Relaxed structures: Sc3Al2N5

A uniaxial stress strained Sc3Al2N5 along [11-20]. Positive strain is tensile. Indices refer to the conventional cell of the ordered crystal (R-3m). On the cubic axes of the simpler crystal in which Al and Sc aren't told apart, [11-20] is of the type <110>. The atoms and the rest of the lattice relaxed, so that the only stress is the imposed one.

Sc3Al2N5 (R-3m), -0.75% uniaxial strain along [11-20], relaxed in PBE (VASP):
{"group": "C2/m", "cell": {"a": 5.358, "b": 3.063, "c": 12.642, "beta": 98.33}, "sites": [["Al", "4i", 0.1016, 0, 0.3029], ["N", "2a", 0, 0, 0], ["N", "4i", 0.0939, 0.5, 0.7877], ["N", "4i", 0.2029, 0, 0.6062], ["Sc", "2d", 0, 0.5, 0.5], ["Sc", "4i", 0.2031, 0.5, 0.1062]]}

Sc3Al2N5 (R-3m), +0.75% uniaxial strain along [11-20], relaxed in PBE (VASP):
{"group": "C2/m", "cell": {"a": 5.333, "b": 3.109, "c": 12.605, "beta": 97.9}, "sites": [["Al", "4i", 0.1004, 0, 0.3029], ["N", "2a", 0, 0, 0], ["N", "4i", 0.0979, 0.5, 0.7879], ["N", "4i", 0.2012, 0, 0.6061], ["Sc", "2d", 0, 0.5, 0.5], ["Sc", "4i", 0.201, 0.5, 0.1062]]}

Sc3Al2N5 (R-3m), +1.5% uniaxial strain along [11-20], relaxed in PBE (VASP):
{"group": "C2/m", "cell": {"a": 5.322, "b": 3.132, "c": 12.587, "beta": 97.68}, "sites": [["Al", "4i", 0.0998, 0, 0.3029], ["N", "2a", 0, 0, 0], ["N", "4i", 0.0998, 0.5, 0.7879], ["N", "4i", 0.2004, 0, 0.6061], ["Sc", "2d", 0, 0.5, 0.5], ["Sc", "4i", 0.2, 0.5, 0.1061]]}

Sc3Al2N5 (R-3m), +1.5% uniaxial strain along [11-20], other dimensions held, relaxed in PBE (VASP):
{"group": "C2/m", "cell": {"a": 5.345, "b": 3.132, "c": 12.622, "beta": 98.11}, "sites": [["Al", "4i", 0.1002, 0, 0.3029], ["N", "2a", 0, 0, 0], ["N", "4i", 0.0984, 0.5, 0.788], ["N", "4i", 0.201, 0, 0.6061], ["Sc", "2d", 0, 0.5, 0.5], ["Sc", "4i", 0.2008, 0.5, 0.1061]]}
